Relaxed structures: In4AlP4Sb

A uniaxial stress strained In4AlP4Sb along [0001]. Positive strain is tensile. Indices refer to the conventional cell of the ordered crystal (R3m). The atoms and the rest of the lattice relaxed, so that the only stress is the imposed one.

In4AlP4Sb (R3m), relaxed in PBEsol (VASP):
{"group": "R3m", "cell": {"a": 4.181, "c": 51.551}, "sites": [["Al", "3a", 0, 0, 0.6026], ["In", "3a", 0, 0, 0.2077], ["In", "3a", 0, 0, 0.3968], ["In", "3a", 0, 0, 0.7958], ["In", "3a", 0, 0, 0.9979], ["P", "3a", 0, 0, 0.0473], ["P", "3a", 0, 0, 0.257], ["P", "3a", 0, 0, 0.4463], ["P", "3a", 0, 0, 0.6484], ["Sb", "3a", 0, 0, 0.8502]]}

In4AlP4Sb (R3m), -1% uniaxial strain along [0001], relaxed in r2SCAN (VASP):
{"group": "R3m", "cell": {"a": 4.207, "c": 51.244}, "sites": [["Al", "3a", 0, 0, 0.6026], ["In", "3a", 0, 0, 0.2073], ["In", "3a", 0, 0, 0.3967], ["In", "3a", 0, 0, 0.7959], ["In", "3a", 0, 0, 0.9978], ["P", "3a", 0, 0, 0.0474], ["P", "3a", 0, 0, 0.257], ["P", "3a", 0, 0, 0.4464], ["P", "3a", 0, 0, 0.6484], ["Sb", "3a", 0, 0, 0.8504]]}

In4AlP4Sb (R3m), -1% uniaxial strain along [0001], relaxed in PBEsol (VASP):
{"group": "R3m", "cell": {"a": 4.191, "c": 51.035}, "sites": [["Al", "3a", 0, 0, 0.3975], ["In", "3a", 0, 0, 0.0022], ["In", "3a", 0, 0, 0.2043], ["In", "3a", 0, 0, 0.6034], ["In", "3a", 0, 0, 0.7924], ["P", "3a", 0, 0, 0.3515], ["P", "3a", 0, 0, 0.5536], ["P", "3a", 0, 0, 0.7428], ["P", "3a", 0, 0, 0.9526], ["Sb", "3a", 0, 0, 0.1497]]}

In4AlP4Sb (R3m), -1% uniaxial strain along [0001], relaxed in mBEEF (VASP):
{"group": "R3m", "cell": {"a": 4.2, "c": 51.307}, "sites": [["Al", "3a", 0, 0, 0.3975], ["In", "3a", 0, 0, 0.0023], ["In", "3a", 0, 0, 0.2038], ["In", "3a", 0, 0, 0.6032], ["In", "3a", 0, 0, 0.7928], ["P", "3a", 0, 0, 0.3518], ["P", "3a", 0, 0, 0.5535], ["P", "3a", 0, 0, 0.7432], ["P", "3a", 0, 0, 0.9527], ["Sb", "3a", 0, 0, 0.1493]]}

In4AlP4Sb (R3m), -0.5% uniaxial strain along [0001], relaxed in r2SCAN (VASP):
{"group": "R3m", "cell": {"a": 4.202, "c": 51.503}, "sites": [["Al", "3a", 0, 0, 0.3973], ["In", "3a", 0, 0, 0.0021], ["In", "3a", 0, 0, 0.2041], ["In", "3a", 0, 0, 0.6032], ["In", "3a", 0, 0, 0.7926], ["P", "3a", 0, 0, 0.3517], ["P", "3a", 0, 0, 0.5536], ["P", "3a", 0, 0, 0.7431], ["P", "3a", 0, 0, 0.9527], ["Sb", "3a", 0, 0, 0.1496]]}

In4AlP4Sb (R3m), -0.5% uniaxial strain along [0001], relaxed in PBEsol (VASP):
{"group": "R3m", "cell": {"a": 4.186, "c": 51.293}, "sites": [["Al", "3a", 0, 0, 0.6025], ["In", "3a", 0, 0, 0.2076], ["In", "3a", 0, 0, 0.3967], ["In", "3a", 0, 0, 0.7957], ["In", "3a", 0, 0, 0.9979], ["P", "3a", 0, 0, 0.0474], ["P", "3a", 0, 0, 0.2571], ["P", "3a", 0, 0, 0.4464], ["P", "3a", 0, 0, 0.6484], ["Sb", "3a", 0, 0, 0.8503]]}

In4AlP4Sb (R3m), -0.5% uniaxial strain along [0001], relaxed in mBEEF (VASP):
{"group": "R3m", "cell": {"a": 4.196, "c": 51.566}, "sites": [["Al", "3a", 0, 0, 0.6026], ["In", "3a", 0, 0, 0.2074], ["In", "3a", 0, 0, 0.3968], ["In", "3a", 0, 0, 0.7963], ["In", "3a", 0, 0, 0.9978], ["P", "3a", 0, 0, 0.0472], ["P", "3a", 0, 0, 0.2567], ["P", "3a", 0, 0, 0.4464], ["P", "3a", 0, 0, 0.6481], ["Sb", "3a", 0, 0, 0.8506]]}

In4AlP4Sb (R3m), +0.5% uniaxial strain along [0001], relaxed in r2SCAN (VASP):
{"group": "R3m", "cell": {"a": 4.192, "c": 52.02}, "sites": [["Al", "3a", 0, 0, 0.3972], ["In", "3a", 0, 0, 0.002], ["In", "3a", 0, 0, 0.2039], ["In", "3a", 0, 0, 0.6031], ["In", "3a", 0, 0, 0.7925], ["P", "3a", 0, 0, 0.3518], ["P", "3a", 0, 0, 0.5537], ["P", "3a", 0, 0, 0.7432], ["P", "3a", 0, 0, 0.9528], ["Sb", "3a", 0, 0, 0.1497]]}

In4AlP4Sb (R3m), +0.5% uniaxial strain along [0001], relaxed in PBEsol (VASP):
{"group": "R3m", "cell": {"a": 4.176, "c": 51.808}, "sites": [["Al", "3a", 0, 0, 0.3974], ["In", "3a", 0, 0, 0.002], ["In", "3a", 0, 0, 0.2041], ["In", "3a", 0, 0, 0.6031], ["In", "3a", 0, 0, 0.7923], ["P", "3a", 0, 0, 0.3517], ["P", "3a", 0, 0, 0.5538], ["P", "3a", 0, 0, 0.7431], ["P", "3a", 0, 0, 0.9528], ["Sb", "3a", 0, 0, 0.1498]]}

In4AlP4Sb (R3m), +0.5% uniaxial strain along [0001], relaxed in mBEEF (VASP):
{"group": "R3m", "cell": {"a": 4.187, "c": 52.084}, "sites": [["Al", "3a", 0, 0, 0.6027], ["In", "3a", 0, 0, 0.2074], ["In", "3a", 0, 0, 0.397], ["In", "3a", 0, 0, 0.7964], ["In", "3a", 0, 0, 0.9979], ["P", "3a", 0, 0, 0.0471], ["P", "3a", 0, 0, 0.2565], ["P", "3a", 0, 0, 0.4464], ["P", "3a", 0, 0, 0.648], ["Sb", "3a", 0, 0, 0.8505]]}

In4AlP4Sb (R3m), +1% uniaxial strain along [0001], relaxed in r2SCAN (VASP):
{"group": "R3m", "cell": {"a": 4.188, "c": 52.279}, "sites": [["Al", "3a", 0, 0, 0.6028], ["In", "3a", 0, 0, 0.2076], ["In", "3a", 0, 0, 0.397], ["In", "3a", 0, 0, 0.7961], ["In", "3a", 0, 0, 0.998], ["P", "3a", 0, 0, 0.0471], ["P", "3a", 0, 0, 0.2567], ["P", "3a", 0, 0, 0.4462], ["P", "3a", 0, 0, 0.6481], ["Sb", "3a", 0, 0, 0.8503]]}

In4AlP4Sb (R3m), +1% uniaxial strain along [0001], relaxed in PBEsol (VASP):
{"group": "R3m", "cell": {"a": 4.171, "c": 52.066}, "sites": [["Al", "3a", 0, 0, 0.3973], ["In", "3a", 0, 0, 0.0019], ["In", "3a", 0, 0, 0.204], ["In", "3a", 0, 0, 0.6031], ["In", "3a", 0, 0, 0.7922], ["P", "3a", 0, 0, 0.3518], ["P", "3a", 0, 0, 0.5538], ["P", "3a", 0, 0, 0.7432], ["P", "3a", 0, 0, 0.9528], ["Sb", "3a", 0, 0, 0.1498]]}

In4AlP4Sb (R3m), +1% uniaxial strain along [0001], relaxed in mBEEF (VASP):
{"group": "R3m", "cell": {"a": 4.183, "c": 52.344}, "sites": [["Al", "3a", 0, 0, 0.3972], ["In", "3a", 0, 0, 0.0021], ["In", "3a", 0, 0, 0.2036], ["In", "3a", 0, 0, 0.603], ["In", "3a", 0, 0, 0.7925], ["P", "3a", 0, 0, 0.352], ["P", "3a", 0, 0, 0.5537], ["P", "3a", 0, 0, 0.7435], ["P", "3a", 0, 0, 0.9529], ["Sb", "3a", 0, 0, 0.1495]]}

In4AlP4Sb (R3m), +1% uniaxial strain along [0001], other dimensions held, relaxed in r2SCAN (VASP):
{"group": "R3m", "cell": {"a": 4.196, "c": 52.279}, "sites": [["Al", "3a", 0, 0, 0.6028], ["In", "3a", 0, 0, 0.2076], ["In", "3a", 0, 0, 0.397], ["In", "3a", 0, 0, 0.7961], ["In", "3a", 0, 0, 0.998], ["P", "3a", 0, 0, 0.0472], ["P", "3a", 0, 0, 0.2567], ["P", "3a", 0, 0, 0.4462], ["P", "3a", 0, 0, 0.6482], ["Sb", "3a", 0, 0, 0.8503]]}

In4AlP4Sb (R3m), +1% uniaxial strain along [0001], other dimensions held, relaxed in PBEsol (VASP):
{"group": "R3m", "cell": {"a": 4.181, "c": 52.066}, "sites": [["Al", "3a", 0, 0, 0.3973], ["In", "3a", 0, 0, 0.002], ["In", "3a", 0, 0, 0.2041], ["In", "3a", 0, 0, 0.6031], ["In", "3a", 0, 0, 0.7923], ["P", "3a", 0, 0, 0.3517], ["P", "3a", 0, 0, 0.5538], ["P", "3a", 0, 0, 0.7432], ["P", "3a", 0, 0, 0.9528], ["Sb", "3a", 0, 0, 0.1498]]}

In4AlP4Sb (R3m), +1% uniaxial strain along [0001], other dimensions held, relaxed in mBEEF (VASP):
{"group": "R3m", "cell": {"a": 4.191, "c": 52.344}, "sites": [["Al", "3a", 0, 0, 0.6028], ["In", "3a", 0, 0, 0.2075], ["In", "3a", 0, 0, 0.397], ["In", "3a", 0, 0, 0.7964], ["In", "3a", 0, 0, 0.9979], ["P", "3a", 0, 0, 0.0471], ["P", "3a", 0, 0, 0.2565], ["P", "3a", 0, 0, 0.4463], ["P", "3a", 0, 0, 0.648], ["Sb", "3a", 0, 0, 0.8505]]}
